Relaxed structures: Pb3SnSe4

In Pb3SnSe4, one Pb atom in 12 (site 1 of 2) was replaced by Ge or Sb. All runs used one cell of 32 atoms, in which the atoms and the lattice relaxed.

Pb3SnSe4 (Pmn21), relaxed in HSE06:
{"group": "Pmn2_1", "cell": {"a": 12.282, "b": 6.159, "c": 6.165}, "sites": [["Pb", "2a", 0, 0.2535, 0.0027], ["Pb", "4b", 0.2499, 0.2503, 0.5008], ["Se", "2a", 0, 0.2745, 0.4896], ["Se", "2a", 0, 0.746, 0.9669], ["Se", "4b", 0.2478, 0.7492, 0.49], ["Sn", "2a", 0, 0.7335, 0.5107]]}

Pb3SnSe4 (Pmn21), relaxed in HISS:
{"group": "Pmn2_1", "cell": {"a": 12.25, "b": 6.147, "c": 6.153}, "sites": [["Pb", "2a", 0, 0.2547, 0.0039], ["Pb", "4b", 0.25, 0.7498, 0.003], ["Se", "2a", 0, 0.2806, 0.4887], ["Se", "2a", 0, 0.7437, 0.963], ["Se", "4b", 0.2484, 0.7491, 0.4889], ["Sn", "2a", 0, 0.7325, 0.5121]]}

Ge substituting for Pb (site 1 of 2) in Pb3SnSe4 (Pmn21), 1 in 12, relaxed in r2SCAN:
32
Lattice="-0.0344 6.2117 6.2141 -0.0018 -6.106 6.1084 12.316 -0.0326 -0.0362" pbc="T T T"
Se 12.258 1.41 2.757
Se 6.116 1.522 2.855
Se 3.132 -1.557 2.975
Se 9.366 -1.569 2.962
Pb 6.076 -1.468 3.07
Sn 12.219 -1.479 3.059
Pb 3.039 1.611 3.069
Pb 9.201 1.615 3.1
Se 12.258 -1.775 5.94
Se 3.287 -4.622 6.019
Se 9.537 -4.601 6.037
Se 12.264 4.539 5.994
Se 6.116 -1.679 6.055
Se 3.178 1.527 6.062
Se 9.29 1.538 6.07
Se 6.105 4.473 6.109
Sn 6.06 -4.481 6.163
Ge 12.104 -4.406 6.236
Pb 3.038 -1.468 6.151
Pb 9.2 -1.435 6.151
Pb 12.238 1.621 6.155
Sn 6.032 1.678 6.215
Pb 3.04 4.723 6.203
Pb 9.238 4.718 6.198
Se 6.104 1.576 9.01
Se 3.105 -1.504 9.137
Se 9.334 -1.511 9.129
Se 12.263 1.465 9.072
Pb 6.06 -1.406 9.241
Sn 12.211 -1.357 9.287
Pb 3.04 1.663 9.264
Pb 9.238 1.661 9.257

Ge substituting for Pb (site 1 of 2) in Pb3SnSe4 (Pmn21), 1 in 12, relaxed in PBEsol:
32
Lattice="-0.0107 6.0561 6.0563 -0.0005 -6.0302 6.0304 12.0993 -0.0101 -0.0112" pbc="T T T"
Se 12.077 1.448 2.753
Se 3.027 -1.531 2.947
Se 9.177 -1.534 2.944
Se 6.035 1.496 2.88
Pb 6.015 -1.478 3.001
Sn 12.066 -1.48 3.001
Pb 2.987 1.536 2.981
Pb 9.052 1.539 3.009
Se 12.077 -1.724 5.927
Se 12.084 4.505 5.938
Se 3.162 -4.541 5.966
Se 9.302 -4.53 5.98
Se 6.034 -1.597 5.974
Pb 2.987 -1.497 6.014
Pb 9.054 -1.471 6.017
Se 3.12 1.496 5.973
Se 9.08 1.503 5.982
Se 6.035 4.445 5.987
Pb 2.99 4.57 6.026
Pb 9.075 4.577 6.03
Sn 5.957 -4.458 6.051
Ge 11.923 -4.384 6.13
Sn 5.982 1.587 6.066
Pb 12.051 1.573 6.052
Se 6.036 1.509 8.922
Se 3.024 -1.517 8.991
Se 9.175 -1.52 8.988
Pb 2.989 1.548 9.049
Se 12.085 1.462 8.98
Pb 6.011 -1.459 9.05
Sn 12.063 -1.418 9.089
Pb 9.074 1.551 9.057

Ge substituting for Pb (site 1 of 2) in Pb3SnSe4 (Pmn21), 1 in 12, relaxed in HISS:
32
Lattice="-0.0566 6.1757 6.176 0.0004 -6.0753 6.0756 12.2759 -0.0567 -0.0558" pbc="T T T"
Se 12.252 1.394 2.744
Se 6.135 1.511 2.828
Se 9.339 -1.568 2.949
Se 3.13 -1.551 2.963
Pb 6.044 -1.501 3.01
Sn 12.166 -1.518 3.007
Pb 2.985 1.572 3.021
Pb 9.139 1.568 3.036
Se 12.253 -1.77 5.899
Se 3.268 -4.575 6.013
Se 9.523 -4.569 6.023
Se 6.135 -1.681 6.026
Se -0.042 4.572 6.003
Sn 6.025 -4.467 6.121
Pb 2.987 -1.489 6.082
Pb 9.138 -1.478 6.082
Se 3.139 1.545 6.057
Se 9.249 1.538 6.054
Pb 12.176 1.597 6.113
Se 6.103 4.442 6.076
Pb 9.154 4.638 6.125
Pb 2.976 4.669 6.132
Ge 12.071 -4.414 6.18
Sn 5.988 1.66 6.171
Se 6.102 1.562 8.952
Se 3.092 -1.501 9.088
Se 9.293 -1.512 9.08
Pb 6.018 -1.441 9.145
Se -0.043 1.498 9.084
Sn 12.148 -1.396 9.197
Pb 2.975 1.621 9.18
Pb 9.154 1.611 9.152

Sb substituting for Pb (site 1 of 2) in Pb3SnSe4 (Pmn21), 1 in 12, relaxed in r2SCAN:
32
Lattice="-0.1084 6.2181 6.218 0.0004 -6.1265 6.1264 12.3358 -0.1089 -0.1081" pbc="T T T"
Se 9.337 -1.628 2.936
Se -0.033 1.419 2.853
Se 6.141 1.497 2.859
Se 3.107 -1.583 2.982
Sn 12.212 -1.596 2.968
Pb 6.063 -1.52 3.043
Pb 3.024 1.582 3.079
Pb 9.132 1.557 3.069
Se 3.243 -4.641 6.05
Se 9.461 -4.65 6.041
Se -0.033 -1.711 5.982
Se 6.141 -1.705 6.061
Pb 3.024 -1.485 6.146
Pb 9.132 -1.495 6.121
Se 3.098 1.525 6.089
Se 9.206 1.516 6.081
Pb 12.198 1.554 6.119
Se 6.089 4.465 6.11
Se -0.081 4.605 6.064
Sn 6.034 -4.513 6.177
Sb 12.144 -4.54 6.152
Sn 5.979 1.654 6.218
Pb 9.103 4.606 6.161
Pb 2.951 4.693 6.19
Se 6.088 1.546 9.029
Se 9.27 -1.574 9.116
Se 3.047 -1.535 9.155
Pb 6.009 -1.455 9.235
Se -0.082 1.5 9.169
Pb 9.103 1.597 9.17
Sn 12.158 -1.437 9.253
Pb 2.952 1.627 9.257

Sb substituting for Pb (site 1 of 2) in Pb3SnSe4 (Pmn21), 1 in 12, relaxed in PBEsol:
32
Lattice="-0.0093 6.0491 6.0497 0.0003 -6.0653 6.0659 12.109 -0.0096 -0.0089" pbc="T T T"
Se 12.094 1.468 2.843
Se 6.04 1.513 2.927
Se 2.973 -1.526 2.991
Pb 6.035 -1.496 3.027
Se 9.126 -1.529 2.99
Sn 12.094 -1.512 3.014
Pb 3.018 1.516 3.004
Pb 9.036 1.517 3.014
Se 3.077 -4.558 6.024
Se 9.219 -4.56 6.023
Se 12.095 -1.667 5.985
Se 6.04 -1.586 6.033
Pb 3.017 -1.514 6.037
Pb 9.036 -1.504 6.038
Se 3.059 1.497 6.014
Se 9.039 1.495 6.012
Pb 3.01 4.541 6.03
Se 6.038 4.483 6.026
Pb 9.043 4.523 6.03
Se 12.092 4.558 5.985
Sn 5.962 -4.498 6.09
Sb 12.01 -4.499 6.091
Pb 12.069 1.539 6.06
Sn 5.996 1.558 6.081
Se 2.966 -1.534 9.049
Se 9.121 -1.536 9.049
Se 6.038 1.505 8.996
Pb 9.045 1.509 9.042
Pb 6.03 -1.496 9.092
Sn 12.089 -1.478 9.111
Pb 3.011 1.509 9.059
Se 12.092 1.468 9.067

Sb substituting for Pb (site 1 of 2) in Pb3SnSe4 (Pmn21), 1 in 12, relaxed in HSE06:
32
Lattice="-0.0308 6.1741 6.1741 0.0001 -6.1264 6.1265 12.3215 -0.031 -0.0308" pbc="T T T"
Se 12.289 1.442 2.808
Se 6.137 1.534 2.906
Sn 12.211 -1.559 3.005
Se 3.098 -1.536 3.027
Pb 6.064 -1.517 3.047
Se 9.338 -1.55 3.014
Pb 9.162 1.55 3.077
Pb 3.065 1.559 3.062
Se 12.29 -1.756 6.005
Se 12.275 4.564 6.04
Se 3.25 -4.602 6.088
Se 9.492 -4.601 6.089
Se 6.138 -1.657 6.096
Pb 3.065 -1.502 6.123
Pb 9.162 -1.487 6.113
Se 3.131 1.544 6.107
Se 9.252 1.54 6.104
Se 6.119 4.49 6.122
Pb 9.173 4.607 6.134
Pb 3.035 4.657 6.146
Sn 6.056 -4.491 6.199
Sb 12.175 -4.465 6.226
Pb 12.235 1.623 6.188
Sn 6.022 1.655 6.218
Se 12.275 1.475 9.128
Se 6.119 1.56 9.053
Se 3.089 -1.511 9.178
Pb 6.053 -1.475 9.215
Se 9.324 -1.521 9.17
Pb 3.035 1.581 9.221
Pb 9.173 1.57 9.171
Sn 12.203 -1.423 9.266
